Relaxed structures: GeBiS

In GeBiS, every Ge atom was replaced by Si or Sn. Each began in the structure of GeBiS, and the atoms and the lattice relaxed within its symmetry.

SiBiS (C2/m), relaxed in rev-vdW-DF2 (VASP):
{"group": "C2/m", "cell": {"a": 14.736, "b": 3.279, "c": 7.142, "beta": 113.58}, "sites": [["Bi", "4i", 0.1299, 0, 0.777], ["S", "4i", 0.1335, 0.5, 0.2486], ["Si", "4i", 0.0727, 0, 0.3627]]}

SnBiS (C2/m), unstable to distortion according to a learned potential, relaxed in rev-vdW-DF2 (VASP):
{"group": "C2/m", "cell": {"a": 15.143, "b": 3.537, "c": 7.347, "beta": 113.43}, "sites": [["Bi", "4i", 0.1442, 0, 0.7893], ["S", "4i", 0.1408, 0.5, 0.2073], ["Sn", "4i", 0.0719, 0, 0.3462]]}

SiBiS (C2/m), held on the lattice of GeBiS, relaxed in r2SCAN+rVV10 (VASP):
{"group": "C2/m", "cell": {"a": 14.733, "b": 3.343, "c": 7.131, "beta": 113.2}, "sites": [["Bi", "4i", 0.1276, 0, 0.7744], ["S", "4i", 0.1326, 0.5, 0.254], ["Si", "4i", 0.073, 0, 0.3641]]}

SiBiS (C2/m), held on the lattice of GeBiS, relaxed in rev-vdW-DF2 (VASP):
{"group": "C2/m", "cell": {"a": 14.632, "b": 3.368, "c": 7.103, "beta": 112.47}, "sites": [["Bi", "4i", 0.1293, 0, 0.7756], ["S", "4i", 0.1341, 0.5, 0.248], ["Si", "4i", 0.0734, 0, 0.3618]]}
